Relaxed structures: Mo6As5P

In Mo6As5P, every Mo atom was replaced by Nb or Ta. Each began in the structure of Mo6As5P, and the atoms and the lattice relaxed within its symmetry.

Mo6As5P (P-62m), relaxed in WC (GPAW):
{"group": "P-62m", "cell": {"a": 5.735, "c": 6.599}, "sites": [["As", "1b", 0, 0, 0.5], ["As", "2c", "1/3", "2/3", 0], ["As", "2d", "1/3", "2/3", 0.5], ["Mo", "6i", 0, 0.6748, 0.2457], ["P", "1a", 0, 0, 0]]}

Mo6As5P (P-62m), relaxed in SCAN (VASP):
{"group": "P-62m", "cell": {"a": 5.726, "c": 6.585}, "sites": [["As", "1b", 0, 0, 0.5], ["As", "2c", "1/3", "2/3", 0], ["As", "2d", "1/3", "2/3", 0.5], ["Mo", "6i", 0, 0.6738, 0.2459], ["P", "1a", 0, 0, 0]]}

Mo6As5P (P-62m), relaxed in MS0 (VASP):
{"group": "P-62m", "cell": {"a": 5.718, "c": 6.603}, "sites": [["As", "1b", 0, 0, 0.5], ["As", "2c", "1/3", "2/3", 0], ["As", "2d", "1/3", "2/3", 0.5], ["Mo", "6i", 0, 0.6736, 0.2463], ["P", "1a", 0, 0, 0]]}

Mo6As5P (P-62m), relaxed in HSE06 (our DFT code):
{"group": "P-62m", "cell": {"a": 5.707, "c": 6.582}, "sites": [["As", "1b", 0, 0, 0.5], ["As", "2c", "1/3", "2/3", 0], ["As", "2d", "1/3", "2/3", 0.5], ["Mo", "6i", 0, 0.6743, 0.2463], ["P", "1a", 0, 0, 0]]}

Nb6As5P (P-62m), relaxed in PBEsol (our DFT code):
{"group": "P-62m", "cell": {"a": 5.832, "c": 6.873}, "sites": [["As", "1b", 0, 0, 0.5], ["As", "2c", "1/3", "2/3", 0], ["As", "2d", "1/3", "2/3", 0.5], ["Nb", "6i", 0, 0.6721, 0.2467], ["P", "1a", 0, 0, 0]]}

Nb6As5P (P-62m), relaxed in WC (GPAW):
{"group": "P-62m", "cell": {"a": 5.848, "c": 6.871}, "sites": [["As", "1b", 0, 0, 0.5], ["As", "2c", "1/3", "2/3", 0], ["As", "2d", "1/3", "2/3", 0.5], ["Nb", "6i", 0, 0.6722, 0.2466], ["P", "1a", 0, 0, 0]]}

Nb6As5P (P-62m), relaxed in SCAN (VASP):
{"group": "P-62m", "cell": {"a": 5.895, "c": 6.887}, "sites": [["As", "1b", 0, 0, 0.5], ["As", "2c", "1/3", "2/3", 0], ["As", "2d", "1/3", "2/3", 0.5], ["Nb", "6i", 0, 0.6718, 0.2471], ["P", "1a", 0, 0, 0]]}

Nb6As5P (P-62m), relaxed in MS0 (VASP):
{"group": "P-62m", "cell": {"a": 5.854, "c": 6.875}, "sites": [["As", "1b", 0, 0, 0.5], ["As", "2c", "1/3", "2/3", 0], ["As", "2d", "1/3", "2/3", 0.5], ["Nb", "6i", 0, 0.6716, 0.247], ["P", "1a", 0, 0, 0]]}

Ta6As5P (P-62m), relaxed in PBEsol (our DFT code):
{"group": "P-62m", "cell": {"a": 5.817, "c": 6.86}, "sites": [["As", "1b", 0, 0, 0.5], ["As", "2c", "1/3", "2/3", 0], ["As", "2d", "1/3", "2/3", 0.5], ["P", "1a", 0, 0, 0], ["Ta", "6i", 0, 0.6725, 0.2465]]}

Ta6As5P (P-62m), relaxed in WC (GPAW):
{"group": "P-62m", "cell": {"a": 5.839, "c": 6.874}, "sites": [["As", "1b", 0, 0, 0.5], ["As", "2c", "1/3", "2/3", 0], ["As", "2d", "1/3", "2/3", 0.5], ["P", "1a", 0, 0, 0], ["Ta", "6i", 0, 0.6726, 0.2464]]}

Ta6As5P (P-62m), relaxed in SCAN (VASP):
{"group": "P-62m", "cell": {"a": 5.835, "c": 6.825}, "sites": [["As", "1b", 0, 0, 0.5], ["As", "2c", "1/3", "2/3", 0], ["As", "2d", "1/3", "2/3", 0.5], ["P", "1a", 0, 0, 0], ["Ta", "6i", 0, 0.6725, 0.2465]]}

Ta6As5P (P-62m), relaxed in MS0 (VASP):
{"group": "P-62m", "cell": {"a": 5.824, "c": 6.843}, "sites": [["As", "1b", 0, 0, 0.5], ["As", "2c", "1/3", "2/3", 0], ["As", "2d", "1/3", "2/3", 0.5], ["P", "1a", 0, 0, 0], ["Ta", "6i", 0, 0.6721, 0.2467]]}

Ta6As5P (P-62m), relaxed in HSE06 (our DFT code):
{"group": "P-62m", "cell": {"a": 5.852, "c": 6.848}, "sites": [["As", "1b", 0, 0, 0.5], ["As", "2c", "1/3", "2/3", 0], ["As", "2d", "1/3", "2/3", 0.5], ["P", "1a", 0, 0, 0], ["Ta", "6i", 0, 0.6724, 0.2466]]}

Nb6As5P (P-62m), held on the lattice of Mo6As5P, relaxed in r2SCAN (our DFT code):
{"group": "P-62m", "cell": {"a": 5.77, "c": 6.598}, "sites": [["As", "1b", 0, 0, 0.5], ["As", "2c", "1/3", "2/3", 0], ["As", "2d", "1/3", "2/3", 0.5], ["Nb", "6i", 0, 0.672, 0.247], ["P", "1a", 0, 0, 0]]}

Nb6As5P (P-62m), held on the lattice of Mo6As5P, relaxed in PBEsol (our DFT code):
{"group": "P-62m", "cell": {"a": 5.711, "c": 6.593}, "sites": [["As", "1b", 0, 0, 0.5], ["As", "2c", "1/3", "2/3", 0], ["As", "2d", "1/3", "2/3", 0.5], ["Nb", "6i", 0, 0.6719, 0.247], ["P", "1a", 0, 0, 0]]}

Nb6As5P (P-62m), held on the lattice of Mo6As5P, relaxed in WC (GPAW):
{"group": "P-62m", "cell": {"a": 5.735, "c": 6.599}, "sites": [["As", "1b", 0, 0, 0.5], ["As", "2c", "1/3", "2/3", 0], ["As", "2d", "1/3", "2/3", 0.5], ["Nb", "6i", 0, 0.6721, 0.2469], ["P", "1a", 0, 0, 0]]}

Nb6As5P (P-62m), held on the lattice of Mo6As5P, relaxed in SCAN (VASP):
{"group": "P-62m", "cell": {"a": 5.726, "c": 6.585}, "sites": [["As", "1b", 0, 0, 0.5], ["As", "2c", "1/3", "2/3", 0], ["As", "2d", "1/3", "2/3", 0.5], ["Nb", "6i", 0, 0.6716, 0.2471], ["P", "1a", 0, 0, 0]]}

Nb6As5P (P-62m), held on the lattice of Mo6As5P, relaxed in MS0 (VASP):
{"group": "P-62m", "cell": {"a": 5.719, "c": 6.602}, "sites": [["As", "1b", 0, 0, 0.5], ["As", "2c", "1/3", "2/3", 0], ["As", "2d", "1/3", "2/3", 0.5], ["Nb", "6i", 0, 0.6715, 0.2472], ["P", "1a", 0, 0, 0]]}
